Relaxed structures: BeSO4

In BeSO4, every Be atom was replaced by Ca, Cu or Hg. Each began in the structure of BeSO4, and the atoms and the lattice relaxed within its symmetry.

BeSO4 (F-43m), unstable to distortion according to a learned potential, relaxed in PBE:
{"group": "F-43m", "cell": {"a": 7.134}, "sites": [["Be", "4c", 0.25, 0.25, 0.25], ["O", "16e", 0.1191, 0.1191, 0.1191], ["S", "4a", 0, 0, 0]]}

CaSO4 (F-43m), relaxed in PBE:
{"group": "F-43m", "cell": {"a": 8.532}, "sites": [["Ca", "4c", 0.25, 0.25, 0.25], ["O", "16e", 0.1007, 0.1007, 0.1007], ["S", "4a", 0, 0, 0]]}

CuSO4 (F-43m), spin-polarized, unstable to distortion according to a learned potential, relaxed in PBE:
{"group": "F-43m", "cell": {"a": 7.905}, "sites": [["Cu", "4c", 0.25, 0.25, 0.25], ["O", "16e", 0.1083, 0.1083, 0.1083], ["S", "4a", 0, 0, 0]]}
